Relaxed structures: NiSi

The outermost plane of Si on both faces of a (100) film of NiSi was replaced by Al or Ge. The film has 12 atoms in its cell. They relaxed, at the in-plane lattice that an earlier step gave it.

A (100) film of NiSi, about 8 Å thick, relaxed in PBE (VASP):
12
Lattice="3.3914 0 0 0 5.6018 0 0 0 19.9857" pbc="T T F"
Si 2.544 5.078 6.623
Ni 2.544 1.7 7.367
Ni 0.848 3.803 7.49
Si 0.848 0.524 8.261
Si 2.544 3.237 9.072
Ni 2.544 1.022 9.984
Ni 0.848 4.58 10.002
Si 0.848 2.365 10.913
Si 2.544 5.077 11.725
Ni 2.544 1.799 12.495
Ni 0.848 3.902 12.619
Si 0.848 0.524 13.363

A (100) film of NiSi, about 8 Å thick, with Al for the outermost Si, relaxed in PBE (VASP):
12
Lattice="3.3914 0 0 0 5.6018 0 0 0 19.7425" pbc="T T F"
Al 2.544 4.92 6.43
Ni 2.544 1.711 7.26
Ni 0.848 3.648 7.463
Si 0.848 0.501 8.117
Si 2.544 3.251 8.984
Ni 2.544 1.021 9.85
Ni 0.848 4.58 9.892
Si 0.848 2.351 10.758
Si 2.544 5.101 11.625
Ni 2.544 1.954 12.279
Ni 0.848 3.891 12.482
Al 0.848 0.681 13.312

A (100) film of NiSi, about 8 Å thick, with Ge for the outermost Si, relaxed in PBE (VASP):
12
Lattice="3.3914 0 0 0 5.6018 0 0 0 19.7425" pbc="T T F"
Ge 2.544 5.046 6.261
Ni 2.544 1.714 7.269
Ni 0.848 3.746 7.413
Si 0.848 0.461 8.118
Si 2.544 3.265 8.96
Ni 2.544 1.02 9.821
Ni 0.848 4.582 9.922
Si 0.848 2.337 10.783
Si 2.544 5.14 11.625
Ni 2.544 1.856 12.329
Ni 0.848 3.888 12.473
Ge 0.848 0.556 13.482
